Relaxed structures: GaAl3As4

The amount of Sn in GaAl3As4 was varied, by putting it in place of one Ga atom (site 2 of 2) in cells of 64 and 32 atoms. In each cell the atoms and the lattice relaxed.

GaAl3As4 (P3m1), relaxed in PBEsol (GPAW):
{"group": "P3m1", "cell": {"a": 4.011, "c": 26.382}, "sites": [["Al", "1b", "1/3", "2/3", 0], ["Al", "1b", "1/3", "2/3", 0.5003], ["Al", "1b", "1/3", "2/3", 0.7502], ["Al", "1c", "2/3", "1/3", 0.1249], ["Al", "1c", "2/3", "1/3", 0.6253], ["Al", "1c", "2/3", "1/3", 0.8751], ["As", "1b", "1/3", "2/3", 0.0936], ["As", "1b", "1/3", "2/3", 0.344], ["As", "1b", "1/3", "2/3", 0.5939], ["As", "1b", "1/3", "2/3", 0.8438], ["As", "1c", "2/3", "1/3", 0.2185], ["As", "1c", "2/3", "1/3", 0.4692], ["As", "1c", "2/3", "1/3", 0.7188], ["As", "1c", "2/3", "1/3", 0.9687], ["Ga", "1b", "1/3", "2/3", 0.2503], ["Ga", "1c", "2/3", "1/3", 0.3755]]}

GaAl3As4 (P3m1), relaxed in r2SCAN+D3(BJ) (our DFT code):
{"group": "P3m1", "cell": {"a": 3.984, "c": 26.234}, "sites": [["Al", "1b", "1/3", "2/3", 0.0003], ["Al", "1b", "1/3", "2/3", 0.5], ["Al", "1b", "1/3", "2/3", 0.7502], ["Al", "1c", "2/3", "1/3", 0.1252], ["Al", "1c", "2/3", "1/3", 0.6251], ["Al", "1c", "2/3", "1/3", 0.8752], ["As", "1b", "1/3", "2/3", 0.0938], ["As", "1b", "1/3", "2/3", 0.3439], ["As", "1b", "1/3", "2/3", 0.5936], ["As", "1b", "1/3", "2/3", 0.8437], ["As", "1c", "2/3", "1/3", 0.2188], ["As", "1c", "2/3", "1/3", 0.4688], ["As", "1c", "2/3", "1/3", 0.7187], ["As", "1c", "2/3", "1/3", 0.9688], ["Ga", "1b", "1/3", "2/3", 0.2505], ["Ga", "1c", "2/3", "1/3", 0.3754]]}

GaAl3As4 (P3m1), relaxed in HSE06 (our DFT code):
{"group": "P3m1", "cell": {"a": 4.012, "c": 26.358}, "sites": [["Al", "1b", "1/3", "2/3", 0.0001], ["Al", "1b", "1/3", "2/3", 0.5002], ["Al", "1b", "1/3", "2/3", 0.7501], ["Al", "1c", "2/3", "1/3", 0.1249], ["Al", "1c", "2/3", "1/3", 0.6252], ["Al", "1c", "2/3", "1/3", 0.8751], ["As", "1b", "1/3", "2/3", 0.0937], ["As", "1b", "1/3", "2/3", 0.344], ["As", "1b", "1/3", "2/3", 0.5939], ["As", "1b", "1/3", "2/3", 0.8438], ["As", "1c", "2/3", "1/3", 0.2187], ["As", "1c", "2/3", "1/3", 0.4691], ["As", "1c", "2/3", "1/3", 0.7188], ["As", "1c", "2/3", "1/3", 0.9688], ["Ga", "1b", "1/3", "2/3", 0.2503], ["Ga", "1c", "2/3", "1/3", 0.3754]]}

Sn substituting for Ga (site 2 of 2) in GaAl3As4 (P3m1), 12.5% Sn, relaxed in r2SCAN (our DFT code):
{"group": "P3m1", "cell": {"a": 8.05, "c": 26.37}, "sites": [["Al", "1a", 0, 0, 0.1252], ["Al", "1a", 0, 0, 0.6255], ["Al", "1a", 0, 0, 0.8752], ["Al", "1b", "1/3", "2/3", 0.5009], ["Al", "1b", "1/3", "2/3", 0.7508], ["Al", "1b", "1/3", "2/3", 0.9995], ["Al", "3d", 0.0003, 0.5001, 0.6261], ["Al", "3d", 0.0008, 0.5004, 0.1241], ["Al", "3d", 0.3331, 0.1665, 0], ["Al", "3d", 0.3331, 0.1666, 0.7505], ["Al", "3d", 0.3375, 0.1687, 0.5015], ["Al", "3d", 0.5001, 0.0002, 0.8752], ["As", "1a", 0, 0, 0.2194], ["As", "1a", 0, 0, 0.4742], ["As", "1a", 0, 0, 0.7191], ["As", "1a", 0, 0, 0.9688], ["As", "1b", "1/3", "2/3", 0.0929], ["As", "1b", "1/3", "2/3", 0.3437], ["As", "1b", "1/3", "2/3", 0.5945], ["As", "1b", "1/3", "2/3", 0.8443], ["As", "3d", 0.0002, 0.5001, 0.7195], ["As", "3d", 0.0004, 0.5002, 0.4695], ["As", "3d", 0.0022, 0.5011, 0.2178], ["As", "3d", 0.3328, 0.1664, 0.0936], ["As", "3d", 0.3332, 0.1666, 0.844], ["As", "3d", 0.3342, 0.1671, 0.5948], ["As", "3d", 0.3552, 0.1776, 0.3414], ["As", "3d", 0.5002, 0.0004, 0.9688], ["Ga", "1b", "1/3", "2/3", 0.2495], ["Ga", "3d", 0.0036, 0.5018, 0.3759], ["Ga", "3d", 0.3366, 0.1683, 0.2476], ["Sn", "1a", 0, 0, 0.3735]]}

Sn substituting for Ga (site 2 of 2) in GaAl3As4 (P3m1), 12.5% Sn, relaxed in PBEsol (GPAW):
{"group": "P3m1", "cell": {"a": 8.065, "c": 26.389}, "sites": [["Al", "1a", 0, 0, 0.125], ["Al", "1a", 0, 0, 0.6256], ["Al", "1a", 0, 0, 0.8751], ["Al", "1b", "1/3", "2/3", 0.5014], ["Al", "1b", "1/3", "2/3", 0.7508], ["Al", "1b", "1/3", "2/3", 0.9992], ["Al", "3d", 0.0002, 0.5001, 0.6261], ["Al", "3d", 0.0007, 0.5004, 0.1237], ["Al", "3d", 0.333, 0.1665, 0.9998], ["Al", "3d", 0.3331, 0.1665, 0.7505], ["Al", "3d", 0.3372, 0.1686, 0.5016], ["Al", "3d", 0.5001, 0.0003, 0.8751], ["As", "1a", 0, 0, 0.2191], ["As", "1a", 0, 0, 0.474], ["As", "1a", 0, 0, 0.7192], ["As", "1a", 0, 0, 0.9687], ["As", "1b", "1/3", "2/3", 0.0927], ["As", "1b", "1/3", "2/3", 0.3436], ["As", "1b", "1/3", "2/3", 0.5949], ["As", "1b", "1/3", "2/3", 0.8443], ["As", "3d", 0.0002, 0.5001, 0.7196], ["As", "3d", 0.0006, 0.5003, 0.47], ["As", "3d", 0.0022, 0.5011, 0.2174], ["As", "3d", 0.3327, 0.1664, 0.0935], ["As", "3d", 0.3332, 0.1666, 0.844], ["As", "3d", 0.3341, 0.167, 0.595], ["As", "3d", 0.3549, 0.1774, 0.3416], ["As", "3d", 0.5003, 0.0005, 0.9687], ["Ga", "1b", "1/3", "2/3", 0.2493], ["Ga", "3d", 0.0043, 0.5022, 0.3763], ["Ga", "3d", 0.3365, 0.1683, 0.2475], ["Sn", "1a", 0, 0, 0.3734]]}

Sn substituting for Ga (site 2 of 2) in GaAl3As4 (P3m1), 12.5% Sn, relaxed in r2SCAN+D3(BJ) (our DFT code):
{"group": "P3m1", "cell": {"a": 8.013, "c": 26.239}, "sites": [["Al", "1a", 0, 0, 0.1255], ["Al", "1a", 0, 0, 0.6253], ["Al", "1a", 0, 0, 0.8753], ["Al", "1b", "1/3", "2/3", 0.5008], ["Al", "1b", "1/3", "2/3", 0.7508], ["Al", "1b", "1/3", "2/3", 0.9995], ["Al", "3d", 0.0003, 0.5002, 0.626], ["Al", "3d", 0.0008, 0.5004, 0.1242], ["Al", "3d", 0.333, 0.1665, 0.0001], ["Al", "3d", 0.3331, 0.1665, 0.7505], ["Al", "3d", 0.3374, 0.1687, 0.5013], ["Al", "3d", 0.5001, 0.0003, 0.8752], ["As", "1a", 0, 0, 0.2196], ["As", "1a", 0, 0, 0.4741], ["As", "1a", 0, 0, 0.719], ["As", "1a", 0, 0, 0.9688], ["As", "1b", "1/3", "2/3", 0.0929], ["As", "1b", "1/3", "2/3", 0.3438], ["As", "1b", "1/3", "2/3", 0.5944], ["As", "1b", "1/3", "2/3", 0.8443], ["As", "3d", 0.0002, 0.5001, 0.7195], ["As", "3d", 0.0004, 0.5002, 0.4694], ["As", "3d", 0.0023, 0.5011, 0.2178], ["As", "3d", 0.3327, 0.1664, 0.0938], ["As", "3d", 0.3332, 0.1666, 0.844], ["As", "3d", 0.3343, 0.1671, 0.5948], ["As", "3d", 0.3556, 0.1778, 0.3414], ["As", "3d", 0.5002, 0.0005, 0.9688], ["Ga", "1b", "1/3", "2/3", 0.2497], ["Ga", "3d", 0.0036, 0.5018, 0.3759], ["Ga", "3d", 0.3367, 0.1683, 0.2477], ["Sn", "1a", 0, 0, 0.3733]]}

Sn substituting for Ga (site 2 of 2) in GaAl3As4 (P3m1), 12.5% Sn, relaxed in HSE06 (our DFT code):
{"group": "P3m1", "cell": {"a": 8.051, "c": 26.412}, "sites": [["Al", "1a", 0, 0, 0.1251], ["Al", "1a", 0, 0, 0.6254], ["Al", "1a", 0, 0, 0.8751], ["Al", "1b", "1/3", "2/3", 0.5011], ["Al", "1b", "1/3", "2/3", 0.7509], ["Al", "1b", "1/3", "2/3", 0.9992], ["Al", "3d", 0.0002, 0.5001, 0.6263], ["Al", "3d", 0.0008, 0.5004, 0.1237], ["Al", "3d", 0.333, 0.1665, 0.7505], ["Al", "3d", 0.333, 0.1665, 0.9998], ["Al", "3d", 0.3369, 0.1684, 0.5019], ["Al", "3d", 0.5002, 0.0004, 0.8751], ["As", "1a", 0, 0, 0.2192], ["As", "1a", 0, 0, 0.4748], ["As", "1a", 0, 0, 0.7191], ["As", "1a", 0, 0, 0.9686], ["As", "1b", "1/3", "2/3", 0.0925], ["As", "1b", "1/3", "2/3", 0.3437], ["As", "1b", "1/3", "2/3", 0.5947], ["As", "1b", "1/3", "2/3", 0.8444], ["As", "3d", 0.0001, 0.5001, 0.4697], ["As", "3d", 0.0003, 0.5002, 0.7197], ["As", "3d", 0.0022, 0.5011, 0.2172], ["As", "3d", 0.3327, 0.1663, 0.0934], ["As", "3d", 0.3332, 0.1666, 0.844], ["As", "3d", 0.3346, 0.1673, 0.5951], ["As", "3d", 0.3565, 0.1782, 0.3413], ["As", "3d", 0.5003, 0.0005, 0.9686], ["Ga", "1b", "1/3", "2/3", 0.2495], ["Ga", "3d", 0.0028, 0.5014, 0.376], ["Ga", "3d", 0.3378, 0.1689, 0.248], ["Sn", "1a", 0, 0, 0.3737]]}

Sn substituting for Ga (site 2 of 2) in GaAl3As4 (P3m1), 25% Sn, spin-polarized, relaxed in r2SCAN (our DFT code):
32
Lattice="4.0139 0 0 -2.007 3.4762 0 0 0 53.6068" pbc="T T T"
As 0 2.317 2.183
Al 2.007 1.159 3.002
As 2.007 1.159 5.478
Ga 0 2.317 6.289
As 0 2.317 8.774
Sn 2.007 1.159 10.081
As 2.007 1.159 13.022
Al 0 2.317 13.827
As 0 2.317 16.298
Al 2.007 1.159 17.115
As 2.007 1.159 19.585
Al 0 2.317 20.408
As 0 2.317 22.878
Al 2.007 1.159 23.7
As 2.007 1.159 26.169
Al 0 2.317 26.991
As 0 2.317 29.461
Al 2.007 1.159 30.279
As 2.007 1.159 32.751
Ga 0 2.317 33.58
As 0 2.317 36.046
Ga 2.007 1.159 36.868
As 2.007 1.159 39.336
Al 0 2.317 40.15
As 0 2.317 42.621
Al 2.007 1.159 43.443
As 2.007 1.159 45.913
Al 0 2.317 46.734
As 0 2.317 49.204
Al 2.007 1.159 50.026
As 2.007 1.159 52.495
Al 0 2.317 53.317

Sn substituting for Ga (site 2 of 2) in GaAl3As4 (P3m1), 25% Sn, spin-polarized, relaxed in PBEsol (GPAW):
32
Lattice="4.0211 0 0 -2.0106 3.4824 0 0 0 53.5433" pbc="T T T"
As 0 2.322 2.212
Al 2.011 1.161 3.029
As 2.011 1.161 5.505
Ga 0 2.322 6.317
As 0 2.322 8.822
Sn 2.011 1.161 10.108
As 2.011 1.161 12.954
Al 0 2.322 13.775
As 0 2.322 16.241
Al 2.011 1.161 17.056
As 2.011 1.161 19.528
Al 0 2.322 20.351
As 0 2.322 22.822
Al 2.011 1.161 23.643
As 2.011 1.161 26.114
Al 0 2.322 26.934
As 0 2.322 29.405
Al 2.011 1.161 30.222
As 2.011 1.161 32.694
Ga 0 2.322 33.527
As 0 2.322 36
Ga 2.011 1.161 36.826
As 2.011 1.161 39.301
Al 0 2.322 40.113
As 0 2.322 42.585
Al 2.011 1.161 43.405
As 2.011 1.161 45.876
Al 0 2.322 46.696
As 0 2.322 49.167
Al 2.011 1.161 49.988
As 2.011 1.161 52.459
Al 0 2.322 53.28

Sn substituting for Ga (site 2 of 2) in GaAl3As4 (P3m1), 25% Sn, spin-polarized, relaxed in r2SCAN+D3(BJ) (our DFT code):
32
Lattice="3.9949 0 0 -1.9974 3.4596 0 0 0 53.3553" pbc="T T T"
As 0 2.306 2.175
Al 1.997 1.153 2.991
As 1.997 1.153 5.455
Ga 0 2.306 6.262
As 0 2.306 8.734
Sn 1.997 1.153 10.041
As 1.997 1.153 12.955
Al 0 2.306 13.758
As 0 2.306 16.218
Al 1.997 1.153 17.031
As 1.997 1.153 19.49
Al 0 2.306 20.31
As 0 2.306 22.769
Al 1.997 1.153 23.587
As 1.997 1.153 26.045
Al 0 2.306 26.864
As 0 2.306 29.322
Al 1.997 1.153 30.138
As 1.997 1.153 32.597
Ga 0 2.306 33.422
As 0 2.306 35.876
Ga 1.997 1.153 36.695
As 1.997 1.153 39.151
Al 0 2.306 39.961
As 0 2.306 42.42
Al 1.997 1.153 43.239
As 1.997 1.153 45.697
Al 0 2.306 46.516
As 0 2.306 48.974
Al 1.997 1.153 49.792
As 1.997 1.153 52.251
Al 0 2.306 53.069

Sn substituting for Ga (site 2 of 2) in GaAl3As4 (P3m1), 25% Sn, spin-polarized, relaxed in HSE06 (our DFT code):
32
Lattice="4.0211 0 0 -2.0105 3.4823 0 0 0 53.6438" pbc="T T T"
As 0 2.322 2.175
Al 2.011 1.161 2.992
As 2.011 1.161 5.474
Ga 0 2.322 6.287
As 0 2.322 8.774
Sn 2.011 1.161 10.072
As 2.011 1.161 13.057
Al 0 2.322 13.85
As 0 2.322 16.321
Al 2.011 1.161 17.133
As 2.011 1.161 19.608
Al 0 2.322 20.428
As 0 2.322 22.9
Al 2.011 1.161 23.718
As 2.011 1.161 26.19
Al 0 2.322 27.008
As 0 2.322 29.481
Al 2.011 1.161 30.297
As 2.011 1.161 32.772
Ga 0 2.322 33.598
As 0 2.322 36.072
Ga 2.011 1.161 36.893
As 2.011 1.161 39.368
Al 0 2.322 40.18
As 0 2.322 42.654
Al 2.011 1.161 43.472
As 2.011 1.161 45.945
Al 0 2.322 46.763
As 0 2.322 49.235
Al 2.011 1.161 50.053
As 2.011 1.161 52.526
Al 0 2.322 53.344
